YSn3Sb4 (Pm-3m)

This crystal was built from SnSb (Fm-3m) by replacing 25% of the Sn by Y in an ordered pattern.

VASP relaxed the cell in r2SCAN, with PBE PAW potentials (Y_sv, Sn_d, Sb), a 450 eV cutoff, Gaussian smearing of 0.1 eV. That geometry also served for the hybrid HSE06 (VASP). A copy was also relaxed with PBEsol (VASP) and the machine-learned potential PET-OMAD-S.

Computing times, on virtual CPUs of a shared Intel Xeon server
Method | k-points | One run
r2SCAN (VASP) | 6×6×6 | 3.1 min on 1 CPU
PBEsol (VASP) | 6×6×6 | 1.7 min on 1 CPU
r2SCAN+rVV10 (VASP) | 6×6×6 | 9.4 min on 1 CPU
HSE06 (VASP) | 6×6×6 | 13 min on 16 CPUs
PET-OMAD-S | n/a | under 1 s on 1 CPU
One run is the wall time to compute the 8-atom cell from scratch, at fixed geometry with those k-points, plus any analysis of its bands, orbitals and charges, which differs between methods. HSE06 (VASP) takes its exact exchange from every second k-point along each axis.

HSE06 tends to make a metal's bands too wide and its moments too large, so a GGA is often nearer to measurement. The density of states is a broadened average over interpolated bands, and can be 20% or more from the value at the Fermi level itself.

Property | r2SCAN | HSE06 | PBEsol | PET-OMAD-S
Formation energy (eV/atom) | −0.250 | n/a | −0.235 | −0.246
Volume per atom (Å³) | 29.75 | n/a | 28.90 | 28.82
Bulk modulus (GPa) | n/a | n/a | 59 | 53
Density of states within 0.4 eV of E_F (states/eV per atom) | 0.50 | 0.42 | 0.56 | n/a
Shear modulus (GPa) | n/a | n/a | 18 | 18

It has no band gap in r2SCAN, and the states at the Fermi level are mainly Sb p and Sn p. It has none in HSE06 either. VdW-DF2 in the program VASP disagrees on the volume per atom, giving 33.88 Å³.

At 0 K, PBEsol finds it unstable, with imaginary vibration at the zone centre (down to 47i cm⁻¹).

The crystal is cubic (Pm-3m). Its primitive cell in fractional coordinates:
a, b, c = 6.197, 6.197, 6.197 Å; α, β, γ = 90°, 90°, 90°
Y 0 0 0
Sn 0 0.5 0.5
Sn 0.5 0 0.5
Sn 0.5 0.5 0
Sb 0.5 0.5 0.5
Sb 0.5 0 0
Sb 0 0.5 0
Sb 0 0 0.5